Relaxed structures: InGaPAs

In InGaPAs, one Ga atom in 7 was replaced by Al, Zn or Cd. All runs used one cell of 28 atoms, in which the atoms and the lattice relaxed.

Al substituting for Ga in InGaPAs (R3m), 1 in 7, relaxed in PBEsol (VASP):
{"group": "R3", "cell": {"a": 10.769, "c": 20.126}, "sites": [["Al", "3a", 0, 0, 0.4436], ["As", "3a", 0, 0, 0.565], ["As", "9b", 0.0478, 0.8095, 0.2323], ["As", "9b", 0.143, 0.4286, 0.5655], ["Ga", "9b", 0.0474, 0.8096, 0.1109], ["Ga", "9b", 0.1429, 0.4289, 0.4442], ["In", "3a", 0, 0, 0.9499], ["In", "9b", 0.0476, 0.8099, 0.6165], ["In", "9b", 0.1428, 0.4284, 0.9499], ["P", "3a", 0, 0, 0.0763], ["P", "9b", 0.0475, 0.8095, 0.7429], ["P", "9b", 0.1426, 0.4282, 0.0763]]}

Cd substituting for Ga in InGaPAs (R3m), 1 in 7, relaxed in PBEsol (VASP):
{"group": "R3", "cell": {"a": 10.748, "c": 20.338}, "sites": [["As", "3a", 0, 0, 0.4318], ["As", "9b", 0.0515, 0.2388, 0.1033], ["As", "9b", 0.1444, 0.7151, 0.4344], ["Cd", "3a", 0, 0, 0.5601], ["Ga", "9b", 0.0421, 0.2355, 0.2241], ["Ga", "9b", 0.1456, 0.7147, 0.5557], ["In", "3a", 0, 0, 0.049], ["In", "9b", 0.0498, 0.2436, 0.7158], ["In", "9b", 0.1428, 0.7129, 0.0473], ["P", "3a", 0, 0, 0.9236], ["P", "9b", 0.051, 0.2525, 0.592], ["P", "9b", 0.1384, 0.71, 0.9226]]}
